Relaxed structures: Cd2SeTe

Films of Cd2SeTe with (11-20) faces were cut to different thicknesses. Each has the bulk's composition, and bare surfaces. The in-plane lattice was held at the bulk's, and all atoms relaxed.

The (11-20) surface of Cd2SeTe (P3m1), 4.4 Å film, relaxed in r2SCAN (VASP):
8
Lattice="7.3439 0 0 0 7.7736 0 0 0 15.2236" pbc="T T F"
Te 2.632 1.325 6.113
Se 6.284 3.859 6.436
Cd 0.098 1.654 7.204
Cd 3.85 3.526 7.298
Cd 3.85 7.413 7.926
Cd 0.098 5.541 8.02
Se 6.284 7.746 8.788
Te 2.632 5.212 9.11
